Relaxed structures: Zn2HfSnO6

One point defect at a time was put into Zn2HfSnO6: Zn vacancy (site 2 of 2); Hf vacancy. The perfect cell has 40 atoms. Its lattice was held, and the atoms relaxed.

A neutral Zn vacancy (site 2 of 2) in Zn2HfSnO6 (R3), 40-atom cell, spin-polarized, relaxed in PBE:
{"group": "R3", "cell": {"a": 10.68, "c": 14.409}, "sites": [["Hf", "3a", 0, 0, 0.5026], ["Hf", "9b", 0.0106, 0.5095, 0.503], ["O", "9b", 0.0001, 0.8401, 0.9127], ["O", "9b", 0.0034, 0.6814, 0.7407], ["O", "9b", 0.0057, 0.155, 0.405], ["O", "9b", 0.0058, 0.3223, 0.2372], ["O", "9b", 0.0089, 0.8255, 0.2379], ["O", "9b", 0.0202, 0.2079, 0.7301], ["O", "9b", 0.1718, 0.0179, 0.0746], ["O", "9b", 0.1749, 0.6855, 0.24], ["Sn", "3a", 0, 0, 0.9954], ["Sn", "9b", 0.0036, 0.5007, 0.9981], ["Zn", "3a", 0, 0, 0.2789], ["Zn", "9b", 0.0014, 0.4989, 0.778], ["Zn", "9b", 0.0063, 0.5004, 0.2904]]}

A neutral Hf vacancy in Zn2HfSnO6 (R3), 40-atom cell, spin-polarized, relaxed in PBE:
{"group": "R3", "cell": {"a": 10.68, "c": 14.409}, "sites": [["Hf", "9b", 0.1692, 0.3389, 0.8353], ["O", "9b", 0.0011, 0.3495, 0.8999], ["O", "9b", 0.0043, 0.6529, 0.4058], ["O", "9b", 0.0111, 0.8545, 0.9047], ["O", "9b", 0.0136, 0.1626, 0.3985], ["O", "9b", 0.0139, 0.1839, 0.734], ["O", "9b", 0.1421, 0.6857, 0.232], ["O", "9b", 0.1636, 0.6672, 0.9139], ["O", "9b", 0.1682, 0.49, 0.7376], ["Sn", "3a", 0, 0, 0.0019], ["Sn", "9b", 0.1676, 0.8311, 0.3329], ["Zn", "3a", 0, 0, 0.3188], ["Zn", "3a", 0, 0, 0.7821], ["Zn", "9b", 0.1671, 0.3366, 0.6156], ["Zn", "9b", 0.177, 0.8212, 0.1176]]}
